Relaxed structures: Ag2InAlSe4

In Ag2InAlSe4, one Al atom in 4 was replaced by Si, Ga or Ge. All runs used one cell of 32 atoms, in which the atoms and the lattice relaxed.

Si substituting for Al in Ag2InAlSe4 (I-4), 1 in 4, relaxed in PBEsol (VASP):
{"group": "I-4", "cell": {"a": 8.463, "c": 23.03}, "sites": [["Ag", "4e", 0, 0, 0.2502], ["Ag", "4f", 0, 0.5, 0.0015], ["Ag", "8g", 0.2456, 0.2521, 0.873], ["Al", "2a", 0, 0, 0], ["Al", "2b", 0, 0, 0.5], ["Al", "2c", 0, 0.5, 0.25], ["In", "8g", 0.2464, 0.2524, 0.1233], ["Se", "8g", 0.0002, 0.7356, 0.1915], ["Se", "8g", 0.0003, 0.2361, 0.9413], ["Se", "8g", 0.0031, 0.2697, 0.6924], ["Se", "8g", 0.0067, 0.2341, 0.4405], ["Si", "2d", 0, 0.5, 0.75]]}

Ga substituting for Al in Ag2InAlSe4 (I-4), 1 in 4, relaxed in PBEsol (VASP):
{"group": "I-4", "cell": {"a": 8.47, "c": 22.916}, "sites": [["Ag", "4e", 0, 0, 0.2505], ["Ag", "4f", 0, 0.5, 0.5002], ["Ag", "8g", 0.248, 0.7496, 0.1246], ["Al", "2a", 0, 0, 0], ["Al", "2b", 0, 0, 0.5], ["Al", "2c", 0, 0.5, 0.25], ["Ga", "2d", 0, 0.5, 0.75], ["In", "8g", 0.2494, 0.2499, 0.6251], ["Se", "8g", 0.0003, 0.7649, 0.9409], ["Se", "8g", 0.0003, 0.7646, 0.4411], ["Se", "8g", 0.0007, 0.2645, 0.1911], ["Se", "8g", 0.002, 0.7365, 0.6903]]}

Ge substituting for Al in Ag2InAlSe4 (I-4), 1 in 4, relaxed in PBEsol (VASP):
{"group": "I-4", "cell": {"a": 8.48, "c": 23.067}, "sites": [["Ag", "4e", 0, 0, 0.2495], ["Ag", "4f", 0, 0.5, 0.5023], ["Ag", "8g", 0.2478, 0.2499, 0.8748], ["Al", "2a", 0, 0, 0], ["Al", "2b", 0, 0, 0.5], ["Al", "2c", 0, 0.5, 0.25], ["Ge", "2d", 0, 0.5, 0.75], ["In", "8g", 0.2432, 0.747, 0.3768], ["Se", "8g", 0.0004, 0.2654, 0.1908], ["Se", "8g", 0.0018, 0.2551, 0.6887], ["Se", "8g", 0.0025, 0.7665, 0.9403], ["Se", "8g", 0.0056, 0.2375, 0.4427]]}
